Relaxed structures: W2Sn2S7Se

One point defect at a time was put into W2Sn2S7Se: S vacancy (site 2 of 5); Sn-on-W antisite. The perfect cell has 36 atoms. Its lattice was held, and the atoms relaxed.

W2Sn2S7Se (Cm), relaxed in r2SCAN:
{"group": "Cm", "cell": {"a": 12.92, "b": 6.877, "c": 7.58, "beta": 125.34}, "sites": [["S", "2a", 0.3699, 0.5, 0.587], ["S", "2a", 0.377, 0, 0.1349], ["S", "2a", 0.3828, 0, 0.6372], ["S", "4b", 0.0953, 0.2445, 0.5962], ["S", "4b", 0.1446, 0.235, 0.1404], ["Se", "2a", 0.3879, 0.5, 0.1594], ["Sn", "2a", 0.1341, 0.5, 0.3864], ["Sn", "2a", 0.142, 0.5, 0.8812], ["W", "4b", 0.3633, 0.2038, 0.3704]]}

W2Sn2S7Se (Cm), relaxed in PBEsol:
{"group": "Cm", "cell": {"a": 12.871, "b": 6.76, "c": 7.478, "beta": 124.78}, "sites": [["S", "2a", 0.1089, 0.5, 0.3444], ["S", "2a", 0.1297, 0.5, 0.8678], ["S", "2a", 0.1396, 0, 0.4142], ["S", "4b", 0.3535, 0.2712, 0.867], ["S", "4b", 0.4081, 0.2607, 0.4101], ["Se", "2a", 0.1036, 0, 0.8277], ["Sn", "2a", 0.3486, 0, 0.1163], ["Sn", "2a", 0.379, 0, 0.6433], ["W", "4b", 0.1336, 0.2931, 0.6162]]}

A neutral S vacancy (site 2 of 5) in W2Sn2S7Se (Cm), 36-atom cell, relaxed in r2SCAN:
35
Lattice="-4.4082 0 6.1667 8.6372 0 6.042 2.1145 10.3153 6.1043" pbc="T T T"
Sn 1.924 0.118 3.813
W -1.148 2.04 3.852
S 4.473 3.418 5.129
S 0.831 5.046 5.184
S 0.88 1.878 5.271
Sn -0.159 0.054 6.71
Sn 6.354 3.491 6.742
Sn -0.196 6.777 6.89
S 8.541 3.448 8.324
S 2.013 6.834 8.38
Se 1.9 10.304 8.438
S 5.574 1.737 8.521
Se 1.914 3.409 8.468
S 5.589 5.238 8.538
S -0.946 5.019 8.623
S -0.882 1.647 8.675
Sn 4.135 3.489 9.827
W 7.547 4.851 9.933
Sn -2.312 6.813 9.852
W 1.01 5.463 10.002
W 1.019 8.266 9.977
W 1.078 1.388 10.053
W 7.895 8.886 10.184
S 6.625 6.958 11.145
S 0.032 10.309 11.21
S 2.96 5.306 11.325
S 2.957 8.432 11.253
S 3.018 1.664 11.371
S 6.338 3.447 11.401
S 9.679 8.786 11.415
S 6.393 10.231 11.369
S -0.195 6.872 11.467
Se 3.969 6.975 14.629
S 7.698 8.607 14.623
S 4.145 10.265 14.588

A neutral S vacancy (site 2 of 5) in W2Sn2S7Se (Cm), 36-atom cell, relaxed in PBEsol:
35
Lattice="-4.3574 0 6.0773 8.6711 0 6.0496 2.1568 10.1402 6.0634" pbc="T T T"
Sn 1.933 0.127 3.728
W -1.143 1.986 3.826
S 0.86 4.922 5.134
S 0.925 1.904 5.184
S 4.525 3.343 5.154
Sn -0.042 0.076 6.643
Sn 6.461 3.442 6.733
Sn -0.113 6.659 6.835
S 8.614 3.376 8.31
S 2.08 6.716 8.317
Se 1.953 3.346 8.377
Se 1.924 10.117 8.353
S 5.651 1.665 8.491
S 5.678 5.201 8.504
S -0.79 1.669 8.578
S -0.872 4.881 8.562
Sn 4.201 3.448 9.728
Sn -2.247 6.707 9.752
W 7.598 4.769 9.91
W 1.048 5.349 9.924
W 1.059 8.127 9.91
W 1.157 1.385 9.99
W 7.957 8.714 10.156
S 6.698 6.83 11.114
S 3.039 8.267 11.143
S 3.033 5.26 11.209
S 0.132 10.127 11.169
S 3.109 1.589 11.256
S 6.411 10.041 11.28
S 6.367 3.383 11.366
S -0.159 6.745 11.393
S 9.747 8.679 11.393
Se 4.06 6.846 14.513
S 4.249 10.079 14.463
S 7.818 8.513 14.57

A neutral Sn-on-W antisite in W2Sn2S7Se (Cm), 36-atom cell, relaxed in r2SCAN:
36
Lattice="-4.4082 0 6.1667 8.6372 0 6.042 2.1145 10.3153 6.1043" pbc="T T T"
Se -0.145 0.043 2.413
W -0.998 2.089 4.027
S -1.976 0.06 5.215
S 4.468 3.592 5.242
S 0.769 5.088 5.212
S 0.906 1.815 5.266
Sn 6.465 3.378 6.767
Sn -0.099 6.92 6.935
S -1.184 1.775 8.437
S 8.547 3.468 8.45
Se 2.021 3.585 8.378
S 5.445 8.422 8.419
S 5.557 5.143 8.523
S 2.099 6.948 8.45
S 5.663 1.688 8.57
S -0.83 5.099 8.692
Sn 4.179 3.358 9.819
W 7.43 8.211 9.823
Sn 4.26 10.254 9.793
Sn 0.939 1.696 9.926
W 7.524 5.25 9.927
W 1.059 5.534 10.042
Sn -2.237 6.897 10.011
W 1.011 8.324 10
S 9.272 8.683 11.146
S 6.374 10.128 11.208
S 3.043 5.22 11.315
S 3 8.56 11.334
S 3.141 1.62 11.382
S 6.387 3.508 11.362
S 6.395 6.802 11.383
S -0.069 6.938 11.577
Sn 1.98 10.282 13.027
Se 4.175 6.77 14.361
S 3.984 10.123 14.578
S 7.744 8.722 14.729

A neutral Sn-on-W antisite in W2Sn2S7Se (Cm), 36-atom cell, relaxed in PBEsol:
36
Lattice="-4.3574 0 6.0773 8.6711 0 6.0496 2.1568 10.1402 6.0634" pbc="T T T"
Se -0.137 0.069 2.376
W -0.929 2.081 3.987
S -1.943 0.08 5.156
S 0.964 1.822 5.232
S 4.488 3.553 5.25
S 0.832 4.966 5.171
Sn 6.506 3.311 6.748
Sn -0.013 6.802 6.861
S -1.125 1.79 8.347
Se 2.085 3.551 8.303
S 8.635 3.425 8.397
S 2.173 6.854 8.37
S 5.513 8.22 8.389
S 5.651 5.07 8.496
S 5.764 1.628 8.567
S -0.748 4.975 8.605
Sn 4.316 10.074 9.733
Sn 0.999 1.668 9.842
Sn 4.239 3.292 9.763
W 7.476 8.057 9.789
W 7.598 5.107 9.904
Sn -2.173 6.779 9.883
W 1.045 8.213 9.905
W 1.123 5.444 9.962
S 9.337 8.574 11.087
S 3.104 5.176 11.229
S 3.044 8.377 11.24
S 6.432 9.921 11.159
S 3.209 1.537 11.309
S 6.446 3.454 11.332
S 6.472 6.662 11.366
S -0.032 6.838 11.486
Sn 2.069 10.103 12.921
Se 4.281 6.639 14.23
S 4.085 9.929 14.46
S 7.837 8.622 14.631
